Relaxed structures: Hf4S5Se3

One point defect at a time was put into Hf4S5Se3: S vacancy (site 1 of 5); Se vacancy (site 1 of 3). The perfect cell has 36 atoms. Its lattice was held, and the atoms relaxed.

Hf4S5Se3 (P3m1), relaxed in r2SCAN+D3(BJ):
{"group": "P3m1", "cell": {"a": 3.675, "c": 24.022}, "sites": [["Hf", "1c", "2/3", "1/3", 0.2507], ["Hf", "1c", "2/3", "1/3", 0.5039], ["Hf", "1c", "2/3", "1/3", 0.7451], ["Hf", "1c", "2/3", "1/3", 0.9973], ["S", "1a", 0, 0, 0.3096], ["S", "1a", 0, 0, 0.5619], ["S", "1b", "1/3", "2/3", 0.1918], ["S", "1b", "1/3", "2/3", 0.6871], ["S", "1b", "1/3", "2/3", 0.9393], ["Se", "1a", 0, 0, 0.0643], ["Se", "1a", 0, 0, 0.8121], ["Se", "1b", "1/3", "2/3", 0.4369]]}

Hf4S5Se3 (P3m1), relaxed in rVV10:
{"group": "P3m1", "cell": {"a": 3.715, "c": 23.944}, "sites": [["Hf", "1c", "2/3", "1/3", 0.2507], ["Hf", "1c", "2/3", "1/3", 0.5043], ["Hf", "1c", "2/3", "1/3", 0.7446], ["Hf", "1c", "2/3", "1/3", 0.9971], ["S", "1a", 0, 0, 0.3106], ["S", "1a", 0, 0, 0.5629], ["S", "1b", "1/3", "2/3", 0.1908], ["S", "1b", "1/3", "2/3", 0.686], ["S", "1b", "1/3", "2/3", 0.9384], ["Se", "1a", 0, 0, 0.0658], ["Se", "1a", 0, 0, 0.8134], ["Se", "1b", "1/3", "2/3", 0.4355]]}

Hf4S5Se3 (P3m1), relaxed in r2SCAN+D3(BJ)-ATM:
{"group": "P3m1", "cell": {"a": 3.68, "c": 24.19}, "sites": [["Hf", "1c", "2/3", "1/3", 0.0027], ["Hf", "1c", "2/3", "1/3", 0.2549], ["Hf", "1c", "2/3", "1/3", 0.4961], ["Hf", "1c", "2/3", "1/3", 0.7494], ["S", "1a", 0, 0, 0.4386], ["S", "1a", 0, 0, 0.6909], ["S", "1b", "1/3", "2/3", 0.0602], ["S", "1b", "1/3", "2/3", 0.3124], ["S", "1b", "1/3", "2/3", 0.8079], ["Se", "1a", 0, 0, 0.1884], ["Se", "1a", 0, 0, 0.9361], ["Se", "1b", "1/3", "2/3", 0.5626]]}

A neutral S vacancy (site 1 of 5) in Hf4S5Se3 (P3m1), 36-atom cell, relaxed in r2SCAN+D3(BJ):
{"group": "P31m", "cell": {"a": 6.366, "c": 24.022}, "sites": [["Hf", "3c", 0, 0.6161, 0.9992], ["Hf", "3c", 0, 0.6664, 0.7498], ["Hf", "3c", 0, 0.6666, 0.2547], ["Hf", "3c", 0, 0.6667, 0.4962], ["S", "1a", 0, 0, 0.3125], ["S", "1a", 0, 0, 0.8088], ["S", "2b", "1/3", "2/3", 0.063], ["S", "2b", "1/3", "2/3", 0.3125], ["S", "2b", "1/3", "2/3", 0.8093], ["S", "3c", 0, "1/3", 0.4382], ["S", "3c", 0, 0.3334, 0.691], ["Se", "1a", 0, 0, 0.5632], ["Se", "2b", "1/3", "2/3", 0.5632], ["Se", "3c", 0, 0.3042, 0.9363], ["Se", "3c", 0, 0.3327, 0.1873]]}

A neutral S vacancy (site 1 of 5) in Hf4S5Se3 (P3m1), 36-atom cell, relaxed in rVV10:
{"group": "P31m", "cell": {"a": 6.435, "c": 23.944}, "sites": [["Hf", "3c", 0, 0.6163, 0.9996], ["Hf", "3c", 0, 0.6663, 0.7498], ["Hf", "3c", 0, 0.6665, 0.255], ["Hf", "3c", 0, 0.6667, 0.4958], ["S", "1a", 0, 0, 0.3135], ["S", "1a", 0, 0, 0.8098], ["S", "2b", "1/3", "2/3", 0.0643], ["S", "2b", "1/3", "2/3", 0.3135], ["S", "2b", "1/3", "2/3", 0.8104], ["S", "3c", 0, "1/3", 0.4371], ["S", "3c", 0, 0.3334, 0.69], ["Se", "1a", 0, 0, 0.5646], ["Se", "2b", "1/3", "2/3", 0.5646], ["Se", "3c", 0, 0.3048, 0.935], ["Se", "3c", 0, 0.3324, 0.1859]]}

A neutral S vacancy (site 1 of 5) in Hf4S5Se3 (P3m1), 36-atom cell, relaxed in r2SCAN+D3(BJ)-ATM:
{"group": "P31m", "cell": {"a": 6.373, "c": 24.19}, "sites": [["Hf", "3c", 0, 0.3333, 0.5038], ["Hf", "3c", 0, 0.3334, 0.7454], ["Hf", "3c", 0, 0.3336, 0.2502], ["Hf", "3c", 0, 0.3842, 0.0009], ["S", "1a", 0, 0, 0.1916], ["S", "1a", 0, 0, 0.688], ["S", "2b", "1/3", "2/3", 0.1911], ["S", "2b", "1/3", "2/3", 0.688], ["S", "2b", "1/3", "2/3", 0.9375], ["S", "3c", 0, 0.6666, 0.3085], ["S", "3c", 0, "2/3", 0.5614], ["Se", "1a", 0, 0, 0.4372], ["Se", "2b", "1/3", "2/3", 0.4372], ["Se", "3c", 0, 0.6672, 0.8122], ["Se", "3c", 0, 0.6959, 0.0633]]}

A neutral Se vacancy (site 1 of 3) in Hf4S5Se3 (P3m1), 36-atom cell, spin-polarized, relaxed in r2SCAN+D3(BJ):
{"group": "P31m", "cell": {"a": 6.366, "c": 24.022}, "sites": [["Hf", "3c", 0, 0.3333, 0.7491], ["Hf", "3c", 0, 0.3334, 0.0022], ["Hf", "3c", 0, 0.3335, 0.496], ["Hf", "3c", 0, 0.3881, 0.26], ["S", "1a", 0, 0, 0.438], ["S", "1a", 0, 0, 0.6901], ["S", "2b", "1/3", "2/3", 0.4375], ["S", "2b", "1/3", "2/3", 0.6901], ["S", "3c", 0, 0.6667, 0.8081], ["S", "3c", 0, 0.6671, 0.0605], ["S", "3c", 0, 0.7046, 0.3119], ["Se", "1a", 0, 0, 0.9353], ["Se", "2b", "1/3", "2/3", 0.1861], ["Se", "2b", "1/3", "2/3", 0.9353], ["Se", "3c", 0, 0.6666, 0.5629]]}

A neutral Se vacancy (site 1 of 3) in Hf4S5Se3 (P3m1), 36-atom cell, spin-polarized, relaxed in rVV10:
{"group": "P31m", "cell": {"a": 6.435, "c": 23.944}, "sites": [["Hf", "3c", 0, 0.3333, 0.7493], ["Hf", "3c", 0, 0.3334, 0.0027], ["Hf", "3c", 0, 0.3336, 0.4955], ["Hf", "3c", 0, 0.3864, 0.2594], ["S", "1a", 0, 0, 0.4368], ["S", "1a", 0, 0, 0.6893], ["S", "2b", "1/3", "2/3", 0.4362], ["S", "2b", "1/3", "2/3", 0.6893], ["S", "3c", 0, 0.6667, 0.8092], ["S", "3c", 0, 0.6672, 0.0619], ["S", "3c", 0, 0.7022, 0.3129], ["Se", "1a", 0, 0, 0.9342], ["Se", "2b", "1/3", "2/3", 0.1844], ["Se", "2b", "1/3", "2/3", 0.9342], ["Se", "3c", 0, 0.6667, 0.564]]}

A neutral Se vacancy (site 1 of 3) in Hf4S5Se3 (P3m1), 36-atom cell, spin-polarized, relaxed in r2SCAN+D3(BJ)-ATM:
{"group": "P31m", "cell": {"a": 6.373, "c": 24.19}, "sites": [["Hf", "3c", 0, 0.6117, 0.7399], ["Hf", "3c", 0, 0.6665, 0.5041], ["Hf", "3c", 0, 0.6666, 0.9978], ["Hf", "3c", 0, 0.6667, 0.2509], ["S", "1a", 0, 0, 0.3094], ["S", "1a", 0, 0, 0.5616], ["S", "2b", "1/3", "2/3", 0.3094], ["S", "2b", "1/3", "2/3", 0.562], ["S", "3c", 0, 0.2953, 0.6884], ["S", "3c", 0, 0.333, 0.94], ["S", "3c", 0, 0.3333, 0.1924], ["Se", "1a", 0, 0, 0.0642], ["Se", "2b", "1/3", "2/3", 0.0642], ["Se", "2b", "1/3", "2/3", 0.8133], ["Se", "3c", 0, 0.3334, 0.4376]]}
